Relaxed structures: GaAlN2

In GaAlN2, every N atom was replaced by As or Sb. Each began in the structure of GaAlN2, and the atoms and the lattice relaxed within its symmetry.

GaAlN2 (R-3m), relaxed in PBEsol (VASP):
{"group": "R-3m", "cell": {"a": 2.925, "c": 14.331}, "sites": [["Al", "3b", 0, 0, 0.5], ["Ga", "3a", 0, 0, 0], ["N", "6c", 0, 0, 0.2465]]}

GaAlAs2 (R-3m), relaxed in PBEsol (VASP):
{"group": "R-3m", "cell": {"a": 3.734, "c": 18.399}, "sites": [["Al", "3b", 0, 0, 0.5], ["As", "6c", 0, 0, 0.2477], ["Ga", "3a", 0, 0, 0]]}

GaAlAs2 (R-3m), relaxed in LDA (CP2K):
{"group": "R-3m", "cell": {"a": 3.71, "c": 18.236}, "sites": [["Al", "3b", 0, 0, 0.5], ["As", "6c", 0, 0, 0.2474], ["Ga", "3a", 0, 0, 0]]}

GaAlSb2 (R-3m), unstable to distortion according to a learned potential, relaxed in PBEsol (VASP):
{"group": "R-3m", "cell": {"a": 3.981, "c": 20.319}, "sites": [["Al", "3b", 0, 0, 0.5], ["Ga", "3a", 0, 0, 0], ["Sb", "6c", 0, 0, 0.2483]]}

GaAlSb2 (R-3m), unstable to distortion according to a learned potential, relaxed in LDA (CP2K):
{"group": "R-3m", "cell": {"a": 3.994, "c": 19.801}, "sites": [["Al", "3b", 0, 0, 0.5], ["Ga", "3a", 0, 0, 0], ["Sb", "6c", 0, 0, 0.248]]}
